Relaxed structures: Mn2Fe3

In Mn2Fe3, a fraction x of the Fe atoms was replaced by Ni. Every composition used one cell of 10 atoms with 6 of these sites, and the atoms and the lattice relaxed.

Mn2Fe3 (C2/m), spin-polarized, relaxed in PBEsol (GPAW):
{"group": "C2/m", "cell": {"a": 4.219, "b": 2.437, "c": 10.061, "beta": 98.01}, "sites": [["Fe", "2d", 0, 0.5, 0.5], ["Fe", "4i", 0.1001, 0, 0.3], ["Mn", "4i", 0.2005, 0.5, 0.1012]]}

Mn2FeNi2 (C2/m), spin-polarized, relaxed in PBEsol (GPAW):
{"group": "C2/m", "cell": {"a": 4.251, "b": 2.458, "c": 10.21, "beta": 97.92}, "sites": [["Fe", "2d", 0, 0.5, 0.5], ["Mn", "4i", 0.1978, 0.5, 0.0941], ["Ni", "4i", 0.0993, 0, 0.2982]]}

Mn2Ni3 (C2/m), spin-polarized, relaxed in PBEsol (GPAW):
{"group": "C2/m", "cell": {"a": 4.237, "b": 2.445, "c": 10.134, "beta": 98.0}, "sites": [["Mn", "4i", 0.1987, 0.5, 0.0961], ["Ni", "2d", 0, 0.5, 0.5], ["Ni", "4i", 0.0993, 0, 0.2985]]}
